Relaxed structures: KLiNb2Se4

Films of KLiNb2Se4 with (11-20) faces were cut to different thicknesses. Each has the bulk's composition, and bare surfaces. Indices refer to the conventional cell of the ordered crystal (P-3m1). The in-plane lattice was held at the bulk's, and all atoms relaxed.

The (11-20) surface of KLiNb2Se4 (P-3m1), 3.5 Å film, relaxed in PBEsol (GPAW):
16
Lattice="14.8162 0 0 0 6.0924 0 0 0 14.7612" pbc="T T F"
K 0 3.046 5.913
Se 9.03 0.918 6.336
Se 5.786 5.175 6.336
Se 12.617 0.874 6.439
Se 2.2 5.218 6.439
Li 7.408 3.046 6.645
Nb 4.01 0.622 7.368
Nb 10.806 2.424 7.394
Nb 4.01 3.668 7.394
Nb 10.806 5.47 7.368
Li 7.408 0 8.117
Se 2.2 2.172 8.322
Se 12.617 3.92 8.322
Se 5.786 2.129 8.425
Se 9.03 3.964 8.425
K 0 0 8.848

The (11-20) surface of KLiNb2Se4 (P-3m1), 5.3 Å film, relaxed in PBEsol (GPAW):
24
Lattice="14.8162 0 0 0 6.0924 0 0 0 16.5224" pbc="T T F"
K 0 3.046 5.875
Se 12.57 0.801 6.262
Se 8.962 0.965 6.335
Se 5.854 5.127 6.335
Se 2.246 5.292 6.262
Li 7.408 3.046 6.74
Nb 10.83 2.427 6.891
Nb 3.986 3.666 6.891
K 0 0 8.261
Li 7.408 0 8.261
Nb 10.862 0.186 8.261
Se 5.584 1.985 8.261
Se 2.32 2.105 8.261
Se 12.497 3.988 8.261
Se 9.232 4.108 8.261
Nb 3.954 5.906 8.261
Nb 10.83 2.427 9.631
Nb 3.986 3.666 9.631
Li 7.408 3.046 9.782
Se 8.962 0.965 10.187
Se 5.854 5.127 10.187
Se 12.57 0.801 10.261
Se 2.246 5.292 10.261
K 0 3.046 10.647

The (11-20) surface of KLiNb2Se4 (P-3m1), 7.0 Å film, relaxed in PBEsol (GPAW):
32
Lattice="14.8162 0 0 0 6.0924 0 0 0 18.2836" pbc="T T F"
K 0 3.046 5.751
Se 9.041 0.981 6.432
Se 12.487 0.951 6.385
Se 2.329 5.142 6.385
Se 5.776 5.112 6.432
Li 7.408 3.046 6.638
Nb 10.783 2.64 7.089
Nb 4.034 3.452 7.089
K 0 0 8.147
Li 7.408 0 8.124
Se 2.29 2.021 8.23
Se 12.527 4.071 8.23
Nb 4.012 0.039 8.277
Se 5.746 1.996 8.281
Se 9.071 4.096 8.281
Nb 10.804 6.054 8.277
Se 9.071 1.05 10.002
Nb 10.804 3.007 10.006
Nb 4.012 3.085 10.006
Se 5.746 5.043 10.002
Se 12.527 1.025 10.053
K 0 3.046 10.137
Se 2.29 5.067 10.053
Li 7.408 3.046 10.16
Nb 4.034 0.406 11.195
Nb 10.783 5.687 11.195
Li 7.408 0 11.646
Se 2.329 2.096 11.899
Se 5.776 2.066 11.851
Se 9.041 4.027 11.851
Se 12.487 3.997 11.899
K 0 0 12.533

The (11-20) surface of KLiNb2Se4 (P-3m1), 8.8 Å film, relaxed in PBEsol (GPAW):
40
Lattice="14.8162 0 0 0 6.0924 0 0 0 20.0448" pbc="T T F"
K 0 3.046 3.808
Se 12.796 1.565 5.446
Se 2.02 4.527 5.446
Se 9.141 0.948 6.39
Se 5.675 5.144 6.39
Li 7.408 3.046 6.612
Nb 11.121 2.306 6.997
Nb 3.696 3.786 6.997
K 0 0 7.322
Li 7.408 0 8.03
Se 5.63 2.121 8.116
Se 9.186 3.971 8.116
Se 2.459 1.894 8.29
Se 12.357 4.198 8.29
Nb 10.624 0.095 8.407
Nb 4.192 5.997 8.407
Se 8.906 1.005 10.022
Se 12.405 1.063 10.022
K 0 3.046 10.022
Li 7.408 3.046 10.022
Nb 10.681 2.972 10.022
Nb 4.135 3.12 10.022
Se 2.411 5.03 10.022
Se 5.91 5.087 10.022
Nb 10.624 0.095 11.638
Nb 4.192 5.997 11.638
Se 2.459 1.894 11.755
Se 12.357 4.198 11.755
Se 5.63 2.121 11.929
Se 9.186 3.971 11.929
Li 7.408 0 12.015
K 0 0 12.723
Nb 11.121 2.306 13.048
Nb 3.696 3.786 13.048
Li 7.408 3.046 13.432
Se 9.141 0.948 13.655
Se 5.675 5.144 13.655
Se 12.796 1.565 14.599
Se 2.02 4.527 14.599
K 0 3.046 16.237
